Trigonal RbAlGeBr6 from first principles

This crystal was modelled from RbScGeBr6 (P312) by replacing Sc by Al.

How was it computed?
The geometry is from r2SCAN (our DFT code, 500 eV cutoff) under symmetry constraints. Single-point runs followed with the hybrid HSE06 (our DFT code). Values from PBEsol (our DFT code) follow a separate relaxation.

Computing times, on virtual CPUs of a shared AMD EPYC server
Method | k-points | One run
r2SCAN (our DFT code) | 4×4×3 | 34 s on 1 CPU
PBEsol (our DFT code) | 4×4×3 | 28 s on 1 CPU
LAK (VASP) | 4×4×3 | not given
MS0 (VASP) | 4×4×3 | not given
HSE06 (our DFT code) | 2×2×2 | 32 s on 1 CPU
DD-RSH-CAM (VASP) | 2×2×2 | not given
One run is the wall time to compute the 9-atom cell from scratch, at fixed geometry with those k-points, plus any analysis of its bands, orbitals and charges, which differs between methods. One run of DD-RSH-CAM (VASP) leaves out the run for its permittivity.

The formation energy's elemental references include the Br2 molecule.

Where are the atoms?
The crystal is trigonal, P312 (No. 149), with a = 6.944 Å, c = 7.593 Å. Its sites are Al 1d (1/3, 2/3, 1/2); Ge 1f (2/3, 1/3, 1/2); Br 6l (0.0318, 0.6505, 0.306); Rb 1a (0, 0, 0). Rb has 6 Br at 3.44 Å; Al has 6 Br at 2.52 Å; Ge has 6 Br at 2.81 Å.

What does the calculation predict?
Property | Method and value
Band gap (eV) | r2SCAN gives 3.61, HSE06 gives 4.03, PBEsol gives 3.03
Formation energy (eV/atom) | r2SCAN gives −1.304, PBEsol gives −1.217
Volume per atom (Å³) | r2SCAN gives 35.23, PBEsol gives 34.42
Bulk modulus (GPa) | PBEsol gives 14
Harmonic-mean electron mass (m_e) | r2SCAN gives 0.708, PBEsol gives 0.642
Long-wavelength refractive index | r2SCAN gives 1.82, PBEsol gives 1.89

In r2SCAN the gap is indirect; the valence edge is mainly Br p and Ge s; the conduction edge is mainly Al s and Br p. The hybrid DD-RSH-CAM in the program VASP disagrees on the band gap, giving 5.22 eV.

What is known of its stability?
At 0 K, r2SCAN finds a vibration that is very soft or unstable.